ZrRh2Pd (P4/mmm)

ZrRh2Pd was built from TiRh2Pd (P4/mmm) by replacing Ti by Zr.

How was it computed?
Structure relaxed by r2SCAN in our DFT code. Relaxed separately: the hybrid HSE06 (our DFT code) and PBEsol (our DFT code).

Computing times, on virtual CPUs of a shared AMD EPYC server
Method | k-points | One run
r2SCAN (our DFT code) | 10×10×10 | 36 s on 1 CPU
PBEsol (our DFT code) | 10×10×10 | 24 s on 1 CPU
r2SCAN-L (VASP) | 10×10×10 | not given
LAK (VASP) | 10×10×10 | not given
HSE06 (our DFT code) | 8×8×8 | 29 s on 4 CPUs
One run is the wall time to compute the 4-atom cell from scratch, at fixed geometry with those k-points, plus any analysis of its bands, orbitals and charges, which differs between methods.

The plasma energy is the unscreened one, from the bands' slopes on the Fermi surface, which was sampled on a fine grid of its own, and not on the k-mesh. It is not the plasmon's energy, which is shifted by transitions between bands. Among metals that have been measured, Drude fits to optical data mostly come within 10% of such values for simple and noble metals. They are up to about 40% lower for transition metals and their compounds, and lower still for strongly correlated ones. The mean over directions is a root mean square. The resistivity is only the part that phonons cause in a perfect, ordered crystal, by the Boltzmann equation with harmonic phonons and no thermal expansion. In tests, half of 74 compounds measured 1.1 to 2 times r2SCAN's value, or 1.2 to 2.1 times PBEsol's, in part from their defects. A quarter measured more, carbides often several times as much, and a few about a third less than was computed. The mean over directions is the inverse of the mean conductivity, and is near a polycrystal's value. HSE06 tends to make a metal's bands too wide and its moments too large, so a GGA is often nearer to measurement.

Where are the atoms?
Tetragonal, P4/mmm (No. 123), with a = 3.993 Å, c = 3.868 Å
Zr 1a (0, 0, 0)
Rh 2e (0, 1/2, 1/2)
Pd 1c (1/2, 1/2, 0)

What does the calculation predict?
Method | Formation energy (eV/atom) | Volume per atom (Å³) | Resistivity from phonons at 300 K (mean over directions), in μΩ cm | Drude plasma energy (mean over directions), in eV
r2SCAN | −0.739 | 15.42 | 15.0 | 5.43
HSE06 | −0.875 | 15.23 | n/a | n/a
PBEsol | −0.716 | 15.11 | 13.3 | 5.42

It has no band gap in r2SCAN. It has none in HSE06 either.

What is known of its stability?
At 0 K, r2SCAN finds no imaginary vibration in a supercell of 144 atoms.